Relaxed structures: NbMo5PtAl

In NbMo5PtAl, every Al atom was replaced by Cu, Ag or Ir. Each began in the structure of NbMo5PtAl, and the atoms and the lattice relaxed within its symmetry.

NbMo5PtAl (Pmm2), relaxed in PBEsol (our DFT code):
{"group": "Pmm2", "cell": {"a": 4.968, "b": 4.975, "c": 4.971}, "sites": [["Al", "1d", 0.5, 0.5, 0.4976], ["Mo", "1c", 0.5, 0, 0.2569], ["Mo", "2f", 0.2531, 0.5, 0.0002], ["Mo", "2g", 0, 0.2545, 0.496], ["Nb", "1c", 0.5, 0, 0.7509], ["Pt", "1a", 0, 0, 0.0021]]}

NbMo5PtAl (Pmm2), relaxed in r2SCAN+SOC (our DFT code):
{"group": "Pmm2", "cell": {"a": 4.995, "b": 5.005, "c": 5.0}, "sites": [["Al", "1d", 0.5, 0.5, 0.4975], ["Mo", "1c", 0.5, 0, 0.2577], ["Mo", "2f", 0.2533, 0.5, 0.0001], ["Mo", "2g", 0, 0.2548, 0.4957], ["Nb", "1c", 0.5, 0, 0.7513], ["Pt", "1a", 0, 0, 0.0019]]}

NbMo5PtAl (Pmm2), relaxed in optB88-vdW (SIESTA):
{"group": "Pmm2", "cell": {"a": 5.027, "b": 5.035, "c": 5.036}, "sites": [["Al", "1d", 0.5, 0.5, 0.4981], ["Mo", "1c", 0.5, 0, 0.2577], ["Mo", "2f", 0.2535, 0.5, 0.0002], ["Mo", "2g", 0, 0.2546, 0.4956], ["Nb", "1c", 0.5, 0, 0.751], ["Pt", "1a", 0, 0, 0.0015]]}

NbMo5PtCu (Pmm2), relaxed in PBEsol (our DFT code):
{"group": "Pmm2", "cell": {"a": 4.94, "b": 4.94, "c": 4.941}, "sites": [["Cu", "1d", 0.5, 0.5, 0.5008], ["Mo", "1c", 0.5, 0, 0.2529], ["Mo", "2f", 0.2536, 0.5, 0.005], ["Mo", "2g", 0, 0.2544, 0.4948], ["Nb", "1c", 0.5, 0, 0.7478], ["Pt", "1a", 0, 0, 0.9989]]}

NbMo5PtCu (Pmm2), relaxed in r2SCAN+SOC (our DFT code):
{"group": "Pmm2", "cell": {"a": 4.968, "b": 4.969, "c": 4.973}, "sites": [["Cu", "1d", 0.5, 0.5, 0.5016], ["Mo", "1c", 0.5, 0, 0.2532], ["Mo", "2f", 0.2542, 0.5, 0.0057], ["Mo", "2g", 0, 0.2547, 0.4939], ["Nb", "1c", 0.5, 0, 0.748], ["Pt", "1a", 0, 0, 0.998]]}

NbMo5PtCu (Pmm2), relaxed in optB88-vdW (SIESTA):
{"group": "Pmm2", "cell": {"a": 4.999, "b": 5.0, "c": 5.005}, "sites": [["Cu", "1d", 0.5, 0.5, 0.4984], ["Mo", "1b", 0, 0.5, 0.7466], ["Mo", "2e", 0.2544, 0, 0.5058], ["Mo", "2h", 0.5, 0.2543, 0.9944], ["Nb", "1b", 0, 0.5, 0.2523], ["Pt", "1a", 0, 0, 0.0022]]}

NbMo5PtAg (Pmm2), relaxed in r2SCAN+SOC (our DFT code):
{"group": "Pmm2", "cell": {"a": 5.022, "b": 5.036, "c": 5.039}, "sites": [["Ag", "1d", 0.5, 0.5, 0.5032], ["Mo", "1c", 0.5, 0, 0.2488], ["Mo", "2f", 0.2458, 0.5, 0.0063], ["Mo", "2g", 0, 0.245, 0.4923], ["Nb", "1c", 0.5, 0, 0.7534], ["Pt", "1a", 0, 0, 0.9975]]}

NbMo5PtAg (Pmm2), relaxed in optB88-vdW (SIESTA):
{"group": "Pmm2", "cell": {"a": 5.056, "b": 5.065, "c": 5.073}, "sites": [["Ag", "1d", 0.5, 0.5, 0.5038], ["Mo", "1c", 0.5, 0, 0.2493], ["Mo", "2f", 0.2468, 0.5, 0.0065], ["Mo", "2g", 0, 0.246, 0.4919], ["Nb", "1c", 0.5, 0, 0.7532], ["Pt", "1a", 0, 0, 0.9967]]}

NbMo5PtIr (Pmm2), relaxed in PBEsol (our DFT code):
{"group": "Pmm2", "cell": {"a": 4.972, "b": 4.978, "c": 4.983}, "sites": [["Ir", "1d", 0.5, 0.5, 0.4933], ["Mo", "1b", 0, 0.5, 0.7473], ["Mo", "2e", 0.252, 0, 0.5085], ["Mo", "2h", 0.5, 0.2523, 0.9921], ["Nb", "1b", 0, 0.5, 0.2513], ["Pt", "1a", 0, 0, 0.0068]]}

NbMo5PtIr (Pmm2), relaxed in r2SCAN+SOC (our DFT code):
{"group": "Pmm2", "cell": {"a": 5.0, "b": 5.006, "c": 5.016}, "sites": [["Ir", "1d", 0.5, 0.5, 0.4913], ["Mo", "1b", 0, 0.5, 0.7472], ["Mo", "2e", 0.2527, 0, 0.5099], ["Mo", "2h", 0.5, 0.2534, 0.9906], ["Nb", "1b", 0, 0.5, 0.2515], ["Pt", "1a", 0, 0, 0.0091]]}

NbMo5PtIr (Pmm2), relaxed in optB88-vdW (SIESTA):
{"group": "Pmm2", "cell": {"a": 5.025, "b": 5.037, "c": 5.051}, "sites": [["Ir", "1d", 0.5, 0.5, 0.4877], ["Mo", "1b", 0, 0.5, 0.7478], ["Mo", "2e", 0.2517, 0, 0.5121], ["Mo", "2h", 0.5, 0.2533, 0.9882], ["Nb", "1b", 0, 0.5, 0.2518], ["Pt", "1a", 0, 0, 0.0121]]}
